Relaxed structures: AgInO2

The amount of Te in AgInO2 was varied, by putting it in place of one Ag atom in cells of 28 and 16 atoms. In each cell the atoms and the lattice relaxed.

Te substituting for Ag in AgInO2 (R-3m), 14.3% Te, spin-polarized, relaxed in r2SCAN:
{"group": "R-3", "cell": {"a": 8.684, "c": 19.175}, "sites": [["Ag", "18f", 0.0537, 0.2417, 0.6666], ["In", "3b", 0, 0, 0.5], ["In", "18f", 0.0476, 0.2402, 0.1692], ["O", "6c", 0, 0, 0.1134], ["O", "18f", 0.0476, 0.2393, 0.7766], ["O", "18f", 0.0505, 0.2386, 0.5566], ["Te", "3a", 0, 0, 0]]}

Te substituting for Ag in AgInO2 (R-3m), 14.3% Te, spin-polarized, relaxed in PBEsol (doubtful):
{"group": "R-3", "cell": {"a": 8.672, "c": 19.071}, "sites": [["Ag", "18f", 0.0576, 0.8097, 0.6664], ["In", "3b", 0, 0, 0.5], ["In", "18f", 0.0476, 0.8075, 0.17], ["O", "6c", 0, 0, 0.1139], ["O", "18f", 0.048, 0.8075, 0.7758], ["O", "18f", 0.0516, 0.8125, 0.5571], ["Te", "3a", 0, 0, 0]]}

Te substituting for Ag in AgInO2 (R-3m), 25% Te, relaxed in r2SCAN:
{"group": "R-3m", "cell": {"a": 6.544, "c": 19.404}, "sites": [["Ag", "9e", 0, 0.5, 0], ["In", "3b", 0, 0, 0.5], ["In", "9d", 0, 0.5, 0.5], ["O", "6c", 0, 0, 0.1114], ["O", "18h", 0.0011, 0.5006, 0.8894], ["Te", "3a", 0, 0, 0]]}

Te substituting for Ag in AgInO2 (R-3m), 25% Te, relaxed in PBEsol:
{"group": "R-3m", "cell": {"a": 6.529, "c": 19.311}, "sites": [["Ag", "9e", 0, 0.5, 0], ["In", "3b", 0, 0, 0.5], ["In", "9d", 0, 0.5, 0.5], ["O", "6c", 0, 0, 0.1116], ["O", "18h", 0.0008, 0.5004, 0.8902], ["Te", "3a", 0, 0, 0]]}
